Relaxed structures: ZrNbAl4

In ZrNbAl4, a fraction x of the Al atoms was replaced by Ga. Every composition used one cell of 6 atoms with 4 of these sites, and the atoms and the lattice relaxed.

ZrNbAl4 (F-43m), relaxed in LDA (VASP):
{"group": "F-43m", "cell": {"a": 7.288}, "sites": [["Al", "16e", 0.1252, 0.1252, 0.6252], ["Nb", "4c", 0.25, 0.25, 0.25], ["Zr", "4a", 0, 0, 0]]}

ZrNbAl4 (F-43m), relaxed in SCAN+rVV10 (VASP):
{"group": "F-43m", "cell": {"a": 7.342}, "sites": [["Al", "16e", 0.1252, 0.1252, 0.6252], ["Nb", "4c", 0.25, 0.25, 0.25], ["Zr", "4a", 0, 0, 0]]}

ZrNbAl3Ga (R3m), relaxed in PBEsol (our DFT code):
{"group": "R3m", "cell": {"a": 5.183, "c": 12.536}, "sites": [["Al", "9b", 0.1667, 0.3334, 0.4586], ["Ga", "3a", 0, 0, 0.6256], ["Nb", "3a", 0, 0, 0.248], ["Zr", "3a", 0, 0, 0.0005]]}

ZrNbAl3Ga (R3m), relaxed in SCAN+rVV10 (VASP):
{"group": "R3m", "cell": {"a": 5.184, "c": 12.565}, "sites": [["Al", "9b", 0.1667, 0.3335, 0.4587], ["Ga", "3a", 0, 0, 0.6255], ["Nb", "3a", 0, 0, 0.2477], ["Zr", "3a", 0, 0, 0.0006]]}

ZrNbAl3Ga (R3m), relaxed in HSE06 (our DFT code):
{"group": "R3m", "cell": {"a": 5.201, "c": 12.594}, "sites": [["Al", "9b", 0.1669, 0.3338, 0.4588], ["Ga", "3a", 0, 0, 0.6258], ["Nb", "3a", 0, 0, 0.2468], ["Zr", "3a", 0, 0, 0.0011]]}

ZrNbAl2Ga2 (Imm2), relaxed in PBEsol (our DFT code):
{"group": "Imm2", "cell": {"a": 5.135, "b": 5.167, "c": 7.257}, "sites": [["Al", "4d", 0, 0.2499, 0.3757], ["Ga", "4c", 0.2496, 0.5, 0.1259], ["Nb", "2b", 0, 0.5, 0.7462], ["Zr", "2a", 0, 0, 0.0006]]}

ZrNbAl2Ga2 (Imm2), relaxed in LDA (VASP):
{"group": "Imm2", "cell": {"a": 5.097, "b": 5.132, "c": 7.203}, "sites": [["Al", "4d", 0, 0.2499, 0.3757], ["Ga", "4c", 0.2495, 0.5, 0.1259], ["Nb", "2b", 0, 0.5, 0.7464], ["Zr", "2a", 0, 0, 0.0004]]}

ZrNbAl2Ga2 (Imm2), relaxed in SCAN+rVV10 (VASP):
{"group": "Imm2", "cell": {"a": 5.135, "b": 5.166, "c": 7.265}, "sites": [["Al", "4d", 0, 0.2499, 0.3758], ["Ga", "4c", 0.2497, 0.5, 0.1258], ["Nb", "2b", 0, 0.5, 0.7459], ["Zr", "2a", 0, 0, 0.0009]]}

ZrNbAl2Ga2 (Imm2), relaxed in HSE06 (our DFT code):
{"group": "Imm2", "cell": {"a": 5.158, "b": 5.185, "c": 7.301}, "sites": [["Al", "4d", 0, 0.2502, 0.3758], ["Ga", "4c", 0.2495, 0.5, 0.1265], ["Nb", "2b", 0, 0.5, 0.7441], ["Zr", "2a", 0, 0, 0.0013]]}

ZrNbAlGa3 (R3m), relaxed in PBEsol (our DFT code):
{"group": "R3m", "cell": {"a": 5.14, "c": 12.542}, "sites": [["Al", "3a", 0, 0, 0.6245], ["Ga", "9b", 0.1669, 0.3338, 0.4579], ["Nb", "3a", 0, 0, 0.2521], ["Zr", "3a", 0, 0, 0.9997]]}

ZrNbAlGa3 (R3m), relaxed in SCAN+rVV10 (VASP):
{"group": "R3m", "cell": {"a": 5.134, "c": 12.557}, "sites": [["Al", "3a", 0, 0, 0.3755], ["Ga", "9b", 0.0002, 0.5001, 0.8753], ["Nb", "3a", 0, 0, 0.7481], ["Zr", "3a", 0, 0, 0.0005]]}

ZrNbAlGa3 (R3m), relaxed in HSE06 (our DFT code):
{"group": "R3m", "cell": {"a": 5.172, "c": 12.605}, "sites": [["Al", "3a", 0, 0, 0.6245], ["Ga", "9b", 0.1671, 0.3341, 0.4576], ["Nb", "3a", 0, 0, 0.2538], ["Zr", "3a", 0, 0, 0.9989]]}

ZrNbGa4 (F-43m), relaxed in PBEsol (our DFT code):
{"group": "F-43m", "cell": {"a": 7.253}, "sites": [["Ga", "16e", 0.1251, 0.1251, 0.6251], ["Nb", "4c", 0.25, 0.25, 0.25], ["Zr", "4a", 0, 0, 0]]}

ZrNbGa4 (F-43m), relaxed in LDA (VASP):
{"group": "F-43m", "cell": {"a": 7.195}, "sites": [["Ga", "16e", 0.1251, 0.1251, 0.6251], ["Nb", "4c", 0.25, 0.25, 0.25], ["Zr", "4a", 0, 0, 0]]}

ZrNbGa4 (F-43m), relaxed in SCAN+rVV10 (VASP):
{"group": "F-43m", "cell": {"a": 7.247}, "sites": [["Ga", "16e", 0.1251, 0.1251, 0.3749], ["Nb", "4d", 0.25, 0.25, 0.75], ["Zr", "4a", 0, 0, 0]]}

ZrNbGa4 (F-43m), relaxed in HSE06 (our DFT code):
{"group": "F-43m", "cell": {"a": 7.299}, "sites": [["Ga", "16e", 0.1253, 0.1253, 0.6253], ["Nb", "4c", 0.25, 0.25, 0.25], ["Zr", "4a", 0, 0, 0]]}
